Relaxed structures: Co2Ni3Si10

One point defect at a time was put into Co2Ni3Si10: Si vacancy (site 4 of 5); Co vacancy; Si interstitial. The perfect cell has 45 atoms. Its lattice was held, and the atoms relaxed.

Co2Ni3Si10 (C2/m), relaxed in PBE:
{"group": "C2/m", "cell": {"a": 6.6, "b": 3.81, "c": 15.741, "beta": 98.03}, "sites": [["Co", "4i", 0.1001, 0.5, 0.7998], ["Ni", "2a", 0, 0, 0], ["Ni", "4i", 0.2, 0, 0.5995], ["Si", "4i", 0.0505, 0, 0.1517], ["Si", "4i", 0.0514, 0.5, 0.6537], ["Si", "4i", 0.1492, 0.5, 0.9476], ["Si", "4i", 0.1496, 0, 0.4492], ["Si", "4i", 0.2488, 0.5, 0.2467]]}

A neutral Co vacancy in Co2Ni3Si10 (C2/m), 45-atom cell, relaxed in PBE:
44
Lattice="-5.7156 3.2999 0 0 6.5998 0 -1.9052 -1.1 -15.5867" pbc="T T T"
Si -1.896 1.105 -14.778
Si -3.812 4.387 -14.787
Si -5.727 7.705 -14.787
Si -3.81 2.186 -13.238
Si -5.706 5.505 -13.237
Si -1.917 5.507 -13.238
Co -1.895 1.106 -12.472
Co -3.811 4.387 -12.488
Co -5.727 7.706 -12.488
Si -5.713 3.298 -11.735
Si -1.905 3.303 -11.735
Si -3.814 6.598 -11.743
Si -1.903 1.101 -10.183
Si -3.809 4.398 -10.201
Si -5.717 7.702 -10.201
Ni -5.702 3.294 -9.33
Ni -1.904 3.315 -9.33
Ni -3.823 6.593 -9.339
Si -3.797 2.193 -8.566
Si -5.727 5.493 -8.565
Si -1.905 5.515 -8.566
Si -5.701 3.292 -6.99
Si -1.905 3.316 -6.99
Si -3.825 6.591 -6.995
Ni -3.777 2.18 -6.208
Ni -5.748 5.481 -6.205
Ni -1.906 5.539 -6.208
Si -3.809 4.399 -5.42
Si -5.715 7.701 -5.42
Si -1.905 1.1 -5.217
Si -3.747 2.165 -3.828
Si -5.778 5.464 -3.824
Si -1.904 5.572 -3.828
Co -3.809 4.4 -3.118
Co -5.714 7.701 -3.118
Si -1.904 3.235 -2.386
Si -5.772 3.334 -2.386
Si -3.753 6.633 -2.388
Si -1.907 1.099 -0.971
Si -3.811 4.398 -0.795
Si -5.717 7.7 -0.795
Ni -0.033 0.019 -0.035
Ni -1.905 3.262 -0.035
Ni -3.783 6.616 -0.035

A neutral Si interstitial in Co2Ni3Si10 (C2/m), 45-atom cell, relaxed in PBE (doubtful: the result may have an error that comes from the set-up or the analysis):
46
Lattice="-5.7156 3.2999 0 0 6.5998 0 -1.9052 -1.1 -15.5867" pbc="T T T"
Ni -5.716 5.499 -15.511
Ni -1.906 5.5 -15.511
Si -1.906 1.1 -14.765
Si -3.81 4.399 -14.765
Si -5.715 7.7 -14.766
Si -3.812 2.199 -13.546
Si -5.717 5.499 -13.177
Si -1.907 5.499 -13.177
Co -2.01 1.159 -12.395
Co -3.811 4.28 -12.395
Co -5.611 7.76 -12.392
Si -5.9 3.407 -11.647
Si -1.72 3.407 -11.648
Si -3.81 6.387 -11.647
Si -3.809 2.201 -11.257
Si -1.923 1.109 -10.017
Si -3.812 4.38 -10.017
Si -5.699 7.709 -10.017
Ni -5.762 3.327 -9.215
Ni -1.858 3.327 -9.22
Ni -3.81 6.546 -9.215
Si -3.808 2.201 -8.552
Si -5.716 5.501 -8.441
Si -1.904 5.499 -8.441
Si -5.729 3.307 -6.894
Si -1.893 3.307 -6.898
Si -3.811 6.585 -6.894
Ni -3.807 2.202 -6.196
Ni -5.719 5.502 -6.131
Ni -1.905 5.496 -6.131
Si -1.909 1.1 -5.339
Si -3.813 4.397 -5.339
Si -5.706 7.705 -5.339
Si -3.808 2.202 -3.801
Si -5.719 5.502 -3.78
Si -1.905 5.496 -3.78
Co -1.908 1.087 -3.074
Co -3.823 4.404 -3.074
Co -5.698 7.71 -3.074
Si -1.903 3.301 -2.406
Si -5.716 3.301 -2.324
Si -3.81 6.599 -2.324
Si -1.907 1.082 -0.806
Si -3.827 4.408 -0.806
Si -5.701 7.708 -0.806
Ni -1.905 3.3 -0.128
